Computed properties of PbSi4 (Imm2)

This crystal was derived from SnSi4 (Imm2; itself made from Si by substitution) by replacing Sn by Pb.

r2SCAN: meta-GGA DFT (VASP), gave the structure
PBEsol: plane-wave DFT (VASP), relaxed for itself
PET-OMAD-S: machine-learned potential, relaxed for itself
MGGAC: meta-GGA DFT (VASP), at the r2SCAN geometry

Computing times, on virtual CPUs of a shared Intel Xeon server
Method | k-points | One run
r2SCAN (VASP) | 8×8×8 | 3.4 min on 4 CPUs
PBEsol (VASP) | 8×8×8 | 5.8 min on 1 CPU
TPSS (VASP) | 8×8×8 | 4.9 min on 4 CPUs
MGGAC (VASP) | 8×8×8 | 3.2 min on 4 CPUs
HSE06 (VASP) | 8×8×8 | 65 min on 16 CPUs
PET-OMAD-S | n/a | under 1 s on 1 CPU
One run is the wall time to compute the 10-atom cell from scratch, at fixed geometry with those k-points, plus any analysis of its bands, orbitals and charges, which differs between methods. HSE06 (VASP) takes its exact exchange from every second k-point along each axis.

Spin-orbit coupling is left out of the properties listed below, though the crystal holds Pb. MGGAC is a meta-GGA whose exchange comes from a model hole and depends on the kinetic energy density alone. The density of states is a broadened average over interpolated bands, and can be 20% or more from the value at the Fermi level itself.

The crystal is orthorhombic (Imm2). Its primitive cell in POSCAR format:
PbSi4
1.0
-4.0304 0 0
0 0 -5.7088
2.0152 -10.1493 -2.8544
Si Pb
8 2
Direct
0.1887 0.3479 0.3774
0.09 0.6585 0.1801
0.5886 0.8893 0.1772
0.5 0.2466 0
0 0.4804 0
0.91 0.8386 0.8199
0.4114 0.0664 0.8228
0.8113 0.7252 0.6226
0.6953 0.0532 0.3907
0.3047 0.4438 0.6093

Property | r2SCAN | PBEsol | PET-OMAD-S | MGGAC
Band gap (eV) | 0.00 | 0.00 | n/a | 0.17
Formation energy (eV/atom) | 0.222 | 0.230 | 0.228 | n/a
Volume per atom (Å³) | 23.35 | 23.18 | 23.21 | n/a
Bulk modulus (GPa) | 74 | 72 | 68 | n/a
Density of states at E_F (states/eV per atom) | 0.05 | 0.07 | n/a | n/a
Shear modulus (GPa) | 50 | 43 | 36 | n/a
Debye temperature from elasticity (K) | 382 | 356 | 326 | n/a
Highest phonon at Γ (cm⁻¹) | n/a | 478 | 473 | n/a

It has no band gap in r2SCAN, and the states at the Fermi level are mainly Si p and Si s.

At 0 K, PBEsol finds no imaginary vibration at the zone centre. In r2SCAN it is unstable against its elements.